Relaxed structures: TaNbCSi

In TaNbCSi, every Nb atom was replaced by Ti, V or W. Each began in the structure of TaNbCSi, and the atoms and the lattice relaxed within its symmetry.

TaTiCSi (R3m), unstable to distortion according to a learned potential, relaxed in PBE:
{"group": "R3m", "cell": {"a": 3.079, "c": 19.903}, "sites": [["C", "3a", 0, 0, 0.2475], ["Si", "3a", 0, 0, 0.751], ["Ta", "3a", 0, 0, 0.9778], ["Ti", "3a", 0, 0, 0.5237]]}

TaVCSi (R3m), unstable to distortion according to a learned potential, relaxed in PBE:
{"group": "R3m", "cell": {"a": 3.038, "c": 19.442}, "sites": [["C", "3a", 0, 0, 0.756], ["Si", "3a", 0, 0, 0.2456], ["Ta", "3a", 0, 0, 0.0235], ["V", "3a", 0, 0, 0.4749]]}

TaWCSi (R3m), held on the lattice of TaNbCSi, relaxed in PBE:
{"group": "R3m", "cell": {"a": 3.164, "c": 19.69}, "sites": [["C", "3a", 0, 0, 0.753], ["Si", "3a", 0, 0, 0.2469], ["Ta", "3a", 0, 0, 0.0245], ["W", "3a", 0, 0, 0.4757]]}
